Monoclinic Co2NiCu3Sn2 from first principles

The starting structure is that of Cu3Sn (Pmmn), with 1/6 of the Cu replaced by Ni and 1/3 of the Cu replaced by Co in one ordered arrangement.

How was it computed?
We optimised the atoms and lattice with plane-wave PBEsol in VASP, keeping the symmetry. We then ran r2SCAN (VASP) on the result. For comparison we relaxed it with the machine-learned potential SevenNet-0.

Computing times, on virtual CPUs of a shared AMD EPYC server
Method | k-points | One run
PBEsol (VASP) | 9×9×7 | not given
r2SCAN (VASP) | 9×9×7 | not given
SevenNet-0 | n/a | under 1 s on 1 CPU
PBEsol+DMFT (w2dynamics) | 8×8×6 | 12 min on 16 CPUs
One run is the wall time to compute the 8-atom cell from scratch, at fixed geometry with those k-points, plus any analysis of its bands, orbitals and charges, which differs between methods. DMFT's k-points and times are for primitive cells, which can have fewer atoms, and one run covers its bands and all the iterations of its loop.

The density of states is a broadened average over interpolated bands, and can be 20% or more from the value at the Fermi level itself. The spins were started parallel, and another order may lie lower. The k-mesh alone can make changes of about 3% in the density of states, so its trend here is hardly resolved.

Where are the atoms?
The crystal is monoclinic, Pm (No. 6), with a = 4.634 Å, b = 4.223 Å, c = 5.315 Å, β = 90.4°. Its sites are Co 1b (0.688, 1/2, 0.005), 1a (0.830, 0, 0.237); Ni 1b (0.171, 1/2, 0.752); Cu 1b (0.156, 1/2, 0.250), 1a (0.847, 0, 0.754), 1a (0.299, 0, 0.497); Sn 1b (0.669, 1/2, 0.504), 1a (0.340, 0, 0.001).

What is known of its stability?
At 0 K, SevenNet-0 finds no imaginary vibration in a supercell of 64 atoms.

What does the calculation predict?
Formation energy (eV/atom): PBEsol gives −0.007, SevenNet-0 gives −0.003
Spin moment per atom (μB): PBEsol gives 0.23, r2SCAN gives 0.36
Volume per atom (Å³): PBEsol gives 13.00, SevenNet-0 gives 13.51
Bulk modulus (GPa): SevenNet-0 gives 129
Density of states at E_F (states/eV per atom): PBEsol gives 0.76, r2SCAN gives 0.54

It has no band gap in PBEsol, and the states at the Fermi level are mainly Co d. Dynamical mean-field theory (PBEsol+DMFT in w2dynamics; U = 7.3 eV and J = 0.88 eV on Co d; U = 8.5 eV and J = 0.93 eV on Ni d) describes the paramagnet at 600 K. Such results depend on U and J. The paramagnet is a Fermi liquid. It has a mass enhancement of 1.7 and no large unscreened d moment.